Te3OsO12 (P4/m)

This crystal was derived from W3MoO12 (P4; itself made from WO3 by substitution) by replacing W by Te, then replacing Mo by Se, then replacing Se by Os.

How was it computed?
Structure relaxed by PBEsol in a DFT program. Relaxed separately: the machine-learned potential SevenNet-l3i5.

Computing times, on virtual CPUs of a shared Intel Xeon (Granite Rapids) server
Method | k-points | One run
PBEsol | 6×6×4 | 2.3 min on 2 CPUs
r2SCAN | 6×6×4 | 4 min on 2 CPUs
SevenNet-l3i5 | n/a | 1 s on 1 CPU
One run is the wall time to compute the 16-atom cell from scratch, at fixed geometry with those k-points, plus any analysis of its bands, orbitals and charges, which differs between methods.

A machine-learned potential finds that this structure, once disturbed, distorts and gains at least 69 meV per atom. The density of states is a broadened average over interpolated bands, and can be 20% or more from the value at the Fermi level itself. PBEsol often misses the gap of magnetic compounds like this one. The spins were started parallel, and another order may lie lower.

What does the calculation predict?
Property | PBEsol | SevenNet-l3i5
Formation energy (eV/atom) | −0.799 | n/a
Spin moment per atom (μB) | 0.01 | n/a
Volume per atom (Å³) | 13.24 | 13.52
Density of states within 0.4 eV of E_F (states/eV per atom) | 0.26 | n/a

It has no band gap in PBEsol, and the states at the Fermi level are mainly O p and Os d.

What is known of its stability?
At 0 K, SevenNet-l3i5 finds it unstable, with imaginary vibration at the zone centre (down to 122i cm⁻¹).

Where are the atoms?
The crystal is tetragonal, P4/m (No. 83), with a = 5.255 Å, c = 7.675 Å. Its sites are O 4k (0.165, 0.318, 1/2), 4j (0.317, 0.174, 0), 2g (0, 0, 0.260), 2h (1/2, 1/2, 0.248); Os 1b (0, 0, 1/2); Te 1a (0, 0, 0), 1c (1/2, 1/2, 0), 1d (1/2, 1/2, 1/2).